Relaxed structures: ZrGe2Si3N8

In ZrGe2Si3N8, one N atom in 16 (next to 1 Ge and 3 Si) was replaced by C, O or As. All runs used one cell of 28 atoms, in which the atoms and the lattice relaxed.

ZrGe2Si3N8 (Imm2), relaxed in r2SCAN (VASP):
{"group": "Imm2", "cell": {"a": 5.744, "b": 5.823, "c": 8.182}, "sites": [["Ge", "4d", 0, 0.2482, 0.876], ["N", "4c", 0.2254, 0, 0.8976], ["N", "4c", 0.2442, 0.5, 0.8643], ["N", "4d", 0, 0.212, 0.115], ["N", "4d", 0, 0.2653, 0.6262], ["Si", "2a", 0, 0, 0.4971], ["Si", "4c", 0.243, 0, 0.1226], ["Zr", "2b", 0, 0.5, 0.2497]]}

ZrGe2Si3N8 (Imm2), relaxed in PBEsol (VASP):
{"group": "Imm2", "cell": {"a": 5.744, "b": 5.822, "c": 8.186}, "sites": [["Ge", "4d", 0, 0.2483, 0.876], ["N", "4c", 0.2258, 0, 0.8974], ["N", "4c", 0.2441, 0.5, 0.8637], ["N", "4d", 0, 0.2126, 0.1153], ["N", "4d", 0, 0.2658, 0.6259], ["Si", "2a", 0, 0, 0.4972], ["Si", "4c", 0.2439, 0, 0.123], ["Zr", "2b", 0, 0.5, 0.2499]]}

C substituting for N (next to 1 Ge and 3 Si) in ZrGe2Si3N8 (Imm2), 1 in 16, spin-polarized, relaxed in r2SCAN (VASP):
28
Lattice="0 5.7481 0 5.861 0 -0.0334 0.0469 0 -8.2014" pbc="T T T"
Si 2.99 2.874 -8.209
N 0.05 1.302 -7.37
N 0.05 4.446 -7.37
Ge 1.524 0 -7.21
Ge 4.461 0 -7.213
N 3.003 1.412 -7.133
N 3.003 4.336 -7.133
Zr 5.884 2.874 -6.176
N 4.331 0 -5.158
C 1.577 0 -5.118
Si 2.97 1.48 -5.134
N 1.717 2.874 -5.068
N 4.201 2.874 -5.054
Si 2.97 4.268 -5.134
Si 5.841 0 -4.081
N 2.943 1.584 -3.273
N 2.943 4.164 -3.273
Ge 1.485 2.874 -3.093
Ge 4.403 2.874 -3.092
N 5.856 1.48 -2.994
N 5.856 4.268 -2.994
Zr 2.924 0 -2.059
N 4.495 2.874 -1.055
N 4.623 0 -0.979
Si 5.862 1.4 -1.043
N 1.388 2.874 -1.048
Si 5.862 4.348 -1.043
N 1.239 0 -0.948

C substituting for N (next to 1 Ge and 3 Si) in ZrGe2Si3N8 (Imm2), 1 in 16, spin-polarized, relaxed in PBEsol (VASP):
28
Lattice="0 5.7449 0 5.8624 0 -0.032 0.0448 0 -8.2018" pbc="T T T"
Si 2.989 2.872 -8.208
N 0.042 1.305 -7.371
N 0.042 4.439 -7.371
Ge 1.515 0 -7.195
Ge 4.454 0 -7.215
N 3 1.411 -7.127
N 3 4.334 -7.127
Zr 5.888 2.872 -6.174
N 4.328 0 -5.155
C 1.576 0 -5.123
Si 2.974 1.472 -5.137
N 1.717 2.872 -5.072
N 4.209 2.872 -5.055
Si 2.974 4.273 -5.137
Si 5.845 0 -4.085
N 2.944 1.58 -3.271
N 2.944 4.165 -3.271
Ge 1.483 2.872 -3.096
Ge 4.406 2.872 -3.091
N 5.86 1.48 -2.99
N 5.86 4.265 -2.99
Zr 2.922 0 -2.057
N 4.499 2.872 -1.053
N 4.62 0 -0.985
Si 5.864 1.406 -1.044
N 1.385 2.872 -1.045
Si 5.864 4.339 -1.044
N 1.242 0 -0.945

O substituting for N (next to 1 Ge and 3 Si) in ZrGe2Si3N8 (Imm2), 1 in 16, relaxed in r2SCAN (VASP):
28
Lattice="0 5.7951 0 5.8896 0 -0.0101 0.0141 0 -8.182" pbc="T T T"
Si 2.946 2.898 -8.131
N 5.895 1.305 -7.366
N 5.895 4.49 -7.366
Ge 1.456 0 -7.233
Ge 4.438 0 -7.204
N 2.959 1.418 -7.034
N 2.959 4.377 -7.034
Zr 0.145 2.898 -6.168
N 4.235 0 -5.123
Si 3.13 1.583 -5.129
N 1.834 2.898 -5.08
Si 3.13 4.212 -5.129
O 1.191 0 -5.023
N 4.344 2.898 -5.04
Si 5.766 0 -3.987
N 2.966 1.582 -3.305
N 2.966 4.213 -3.305
Ge 1.507 2.898 -3.097
N 5.861 1.483 -2.959
Ge 4.42 2.898 -3.024
N 5.861 4.312 -2.959
Zr 2.934 0 -2.082
N 1.232 0 -0.971
N 4.627 0 -0.97
Si 5.879 1.402 -1.025
N 1.392 2.898 -1.018
N 4.482 2.898 -1.023
Si 5.879 4.393 -1.025

O substituting for N (next to 1 Ge and 3 Si) in ZrGe2Si3N8 (Imm2), 1 in 16, relaxed in PBEsol (VASP):
28
Lattice="0 5.7815 0 5.8776 0 -0.01 0.014 0 -8.1966" pbc="T T T"
Si 2.934 2.891 -8.151
N 0.014 1.305 -7.364
N 0.014 4.476 -7.364
Ge 1.467 0 -7.255
Ge 4.434 0 -7.213
N 2.947 1.409 -7.05
N 2.947 4.373 -7.05
Zr 0.119 2.891 -6.169
N 4.242 0 -5.131
Si 3.092 1.56 -5.135
N 1.805 2.891 -5.085
N 4.311 2.891 -5.052
Si 3.092 4.221 -5.135
O 1.26 0 -5.034
Si 5.769 0 -4.003
N 2.955 1.574 -3.303
N 2.955 4.208 -3.303
Ge 1.496 2.891 -3.101
N 5.854 1.481 -2.97
Ge 4.407 2.891 -3.039
N 5.854 4.3 -2.97
Zr 2.937 0 -2.076
N 1.237 0 -0.976
N 4.624 0 -0.97
Si 5.87 1.408 -1.028
N 1.379 2.891 -1.023
N 4.481 2.891 -1.024
Si 5.87 4.373 -1.028

As substituting for N (next to 1 Ge and 3 Si) in ZrGe2Si3N8 (Imm2), 1 in 16, relaxed in r2SCAN (VASP):
28
Lattice="0 5.8098 0 5.9791 0 -0.0474 0.0662 0 -8.3517" pbc="T T T"
N 6.013 1.342 -7.615
N 6.013 4.468 -7.615
Ge 1.543 0 -7.497
Ge 4.546 0 -7.436
N 3.107 1.429 -7.313
N 3.107 4.381 -7.313
Zr 0.181 2.905 -6.278
As 1.487 0 -5.19
N 4.364 0 -5.207
Si 3.187 1.566 -5.216
N 1.908 2.905 -5.162
N 4.442 2.905 -5.156
Si 3.187 4.244 -5.216
Si 5.676 0 -3.958
N 3.074 1.613 -3.316
N 3.074 4.197 -3.316
Ge 1.589 2.905 -3.124
Ge 4.505 2.905 -3.086
N 5.922 1.512 -2.988
N 5.922 4.298 -2.988
Zr 2.924 0 -2.113
Si 5.921 1.427 -1.083
N 1.442 2.905 -1.094
N 4.579 2.905 -1.091
Si 5.921 4.383 -1.083
N 1.197 0 -1.024
N 4.664 0 -1.042
Si 3.041 2.905 -0.033

As substituting for N (next to 1 Ge and 3 Si) in ZrGe2Si3N8 (Imm2), 1 in 16, relaxed in PBEsol (VASP):
28
Lattice="0 5.8095 0 5.9807 0 -0.052 0.0727 0 -8.3381" pbc="T T T"
N 6.024 1.344 -7.601
N 6.024 4.465 -7.601
Ge 1.558 0 -7.481
Ge 4.564 0 -7.419
N 3.117 1.429 -7.285
N 3.117 4.38 -7.285
Zr 0.188 2.905 -6.265
As 1.478 0 -5.165
N 4.361 0 -5.214
Si 3.196 1.563 -5.234
N 1.915 2.905 -5.167
N 4.458 2.905 -5.155
Si 3.196 4.246 -5.234
Si 5.66 0 -3.946
N 3.079 1.608 -3.322
N 3.079 4.201 -3.322
Ge 1.587 2.905 -3.13
Ge 4.504 2.905 -3.086
N 5.926 1.518 -2.984
N 5.926 4.292 -2.984
Zr 2.924 0 -2.12
Si 5.926 1.434 -1.085
N 1.437 2.905 -1.087
N 4.577 2.905 -1.086
Si 5.926 4.376 -1.085
N 1.203 0 -1.025
N 4.662 0 -1.049
Si 3.041 2.905 -0.031
